Relaxed structures: LiNb3O8

One point defect at a time was put into LiNb3O8: O vacancy (site 4 of 8); Nb vacancy (site 3 of 3). The perfect cell has 36 atoms. Its lattice was held, and the atoms relaxed.

LiNb3O8 (P1), relaxed in r2SCAN:
36
Lattice="2.065 -3.8349 -6.4241 -4.4237 1.9174 -6.4215 6.4887 5.7523 -0.0027" pbc="T T T"
O 0.296 -0.001 -10.494
Nb -1.643 0 -10.353
O 4.34 3.835 -10.3
O 2.721 1.917 -10.235
Nb 2.174 0 -10.038
Nb 2.174 3.835 -10.038
O -1.434 0 -8.382
O 5.054 1.918 -8.384
O 2.043 0 -8.308
O 2.043 3.835 -8.308
Nb -1.576 0 -6.512
Nb 4.912 1.917 -6.515
Nb -1.576 3.835 -6.512
Li 2.056 0 -6.434
Li 2.056 3.835 -6.434
O 4.578 0 -6.348
O -1.91 1.918 -6.345
O 4.578 3.835 -6.348
O 0.137 0 -5.856
O 6.625 1.918 -5.858
O 0.137 3.835 -5.856
O 2.843 -1.917 -5.812
O 2.843 1.918 -5.812
O 2.843 5.753 -5.812
O 4.72 1.917 -4.072
O 4.72 5.752 -4.072
O 2.275 0 -3.876
Nb 2.78 1.917 -3.932
O 2.275 3.835 -3.876
Nb 2.78 5.752 -3.932
O 0.656 1.917 -3.811
O 7.145 3.835 -3.814
Nb 0.109 0 -3.614
O 2.989 1.918 -1.96
O -0.022 0 -1.884
Li 6.48 5.752 -0.013

LiNb3O8 (started in P1), relaxed in PBEsol (doubtful: it relaxed to a cell whose proportions differ from the given one's by over 8%):
{"group": "Cm", "cell": {"a": 12.957, "b": 3.834, "c": 6.707, "beta": 107.58}, "sites": [["Li", "2a", 0.4997, 0.5, 0.0011], ["Nb", "2a", 0.0821, 0, 0.5652], ["Nb", "2a", 0.2827, 0, 0.0111], ["Nb", "2a", 0.384, 0, 0.6093], ["O", "2a", 0.0442, 0.5, 0.5941], ["O", "2a", 0.0489, 0, 0.2939], ["O", "2a", 0.134, 0, 0.9108], ["O", "2a", 0.2378, 0, 0.6349], ["O", "2a", 0.3039, 0.5, 0.9893], ["O", "2a", 0.3178, 0, 0.3049], ["O", "2a", 0.4212, 0.5, 0.6033], ["O", "2a", 0.4236, 0, 0.9048]]}

A neutral O vacancy (site 4 of 8) in LiNb3O8 (P1), 36-atom cell, spin-polarized, relaxed in r2SCAN:
35
Lattice="2.065 -3.8349 -6.4241 -4.4237 1.9174 -6.4215 6.4887 5.7523 -0.0027" pbc="T T T"
O 0.304 0.064 -10.55
O 4.188 3.832 -10.405
Nb -1.735 0.012 -10.222
O 2.759 1.899 -10.103
Nb 2.214 0.001 -9.974
Nb 2.111 3.819 -9.894
O 5.27 2.059 -8.503
O -1.335 -0.202 -8.344
O 1.887 -0.068 -8.272
O 2.23 3.819 -8.157
O 4.78 -0.352 -7.106
O -1.782 2.016 -6.784
Nb 4.946 1.936 -6.702
Li 1.652 4.549 -6.603
Li 1.966 -0.206 -6.473
Nb -1.524 0.026 -6.49
Li 8.44 1.991 -6.337
O 4.74 3.767 -6.323
Nb -1.643 3.821 -6.19
O 3.104 1.519 -5.955
O 2.922 5.848 -5.916
O 0.171 0.085 -5.826
O 6.471 1.66 -5.761
O 2.83 -1.865 -5.739
O 0.163 3.828 -5.731
Nb 2.77 1.894 -4.178
O 4.749 5.862 -4.202
Nb 2.774 5.783 -3.993
O 2.33 3.847 -3.884
O 0.754 1.922 -3.688
O 7.076 3.858 -3.744
O 2.256 0.023 -3.626
O 4.598 1.914 -3.629
Nb 0.076 0.036 -3.51
O -0.219 0.032 -1.797

A neutral O vacancy (site 4 of 8) in LiNb3O8 (P1), 36-atom cell, spin-polarized, relaxed in PBEsol (doubtful: it relaxed to a cell whose proportions differ from the given one's by over 8%):
35
Lattice="2.0422 -3.8342 -6.389 -4.4364 1.9171 -6.4061 6.4786 5.7514 0.0171" pbc="T T T"
O 0.252 0.02 -10.496
O 4.166 3.847 -10.321
Nb -1.774 0.009 -10.175
O 2.732 1.913 -10.073
Nb 2.177 0.007 -9.944
Nb 2.082 3.827 -9.865
O 5.236 2.002 -8.459
O -1.349 -0.129 -8.331
O 1.874 -0.013 -8.231
O 2.183 3.793 -8.128
O 4.722 -0.258 -6.962
O -1.808 2.052 -6.772
Nb 4.919 1.863 -6.655
Nb -1.563 -0.028 -6.452
Li 1.929 -0.201 -6.428
O 4.729 3.774 -6.364
Li 1.804 4.311 -6.436
Li 8.437 1.963 -6.316
Nb -1.674 3.815 -6.159
O 3.031 1.633 -5.913
O 2.909 5.836 -5.896
O 0.143 0.08 -5.779
O 2.81 -1.859 -5.716
O 6.451 1.705 -5.689
O 0.136 3.833 -5.703
O 4.711 5.88 -4.173
Nb 2.753 1.9 -4.12
Nb 2.749 5.797 -3.957
O 2.304 3.829 -3.913
O 2.226 0.034 -3.667
O 7.06 3.853 -3.697
O 0.752 1.933 -3.639
O 4.556 1.91 -3.58
Nb 0.058 0.046 -3.531
O -0.242 0.038 -1.814

A neutral Nb vacancy (site 3 of 3) in LiNb3O8 (P1), 36-atom cell, spin-polarized, relaxed in r2SCAN:
35
Lattice="2.065 -3.8349 -6.4241 -4.4237 1.9174 -6.4215 6.4887 5.7523 -0.0027" pbc="T T T"
O 0.373 0.176 -10.477
O 4.358 3.84 -10.426
Nb -1.545 0.115 -10.337
O 2.683 2.034 -10.097
Nb 2.337 0.008 -9.916
Nb 2.257 3.926 -9.935
O -1.467 -0.125 -8.345
O 1.699 4.073 -8.29
O 1.997 -0.13 -8.217
O 4.936 2.472 -8.149
Li 1.488 5.115 -6.728
O 7.076 1.148 -6.606
O 4.403 0.025 -6.527
Nb -1.594 0.127 -6.517
Nb 5.36 1.59 -6.541
Li 1.882 -0.473 -6.38
O 1.838 1.895 -6.41
Li -4.16 1.953 -6.381
Nb -1.533 3.868 -6.422
O -1.531 1.915 -6.21
O 2.795 2.536 -6.056
O 2.981 -2.064 -5.862
O -0.052 -0.48 -5.768
O 0.143 4.113 -5.79
O 3.156 5.579 -5.735
O 5.254 2.307 -4.776
O 2.311 -0.054 -4.151
O 0.425 1.983 -3.952
O 7.286 3.848 -3.697
Nb 2.933 5.789 -3.65
O 4.816 5.747 -3.622
Nb 0.341 0.129 -3.544
O 2.309 4.067 -3.484
O 0.621 0.121 -1.817
O 3.366 1.853 -1.837

A neutral Nb vacancy (site 3 of 3) in LiNb3O8 (P1), 36-atom cell, spin-polarized, relaxed in PBEsol:
35
Lattice="2.0422 -3.8342 -6.389 -4.4364 1.9171 -6.4061 6.4786 5.7514 0.0171" pbc="T T T"
O 0.346 0.211 -10.359
O 4.334 3.854 -10.354
Nb -1.553 0.124 -10.305
O 2.689 2.045 -10.057
Nb 2.321 0.037 -9.901
Nb 2.244 3.935 -9.899
O -1.515 -0.114 -8.303
O 2.005 -0.057 -8.17
O 1.735 4.057 -8.236
O 4.926 2.436 -8.106
Li 1.449 5.116 -6.697
Nb -1.61 0.129 -6.475
O 7.062 1.139 -6.511
Nb 5.346 1.587 -6.472
Nb -1.562 3.862 -6.475
Li 1.84 -0.554 -6.379
O 4.383 0.048 -6.416
Li -4.145 1.921 -6.354
O 1.772 1.875 -6.261
O -1.53 1.903 -6.165
O 2.748 2.541 -6.087
O 2.956 -2.082 -5.837
O -0.049 -0.495 -5.745
O 0.133 4.103 -5.726
O 3.113 5.595 -5.714
O 5.224 2.327 -4.718
O 2.293 -0.048 -4.143
O 0.42 1.992 -3.907
O 7.27 3.851 -3.666
O 4.802 5.761 -3.651
Nb 0.333 0.117 -3.571
Nb 2.912 5.795 -3.639
O 2.304 4.059 -3.525
O 0.549 0.084 -1.826
O 3.214 1.861 -1.792
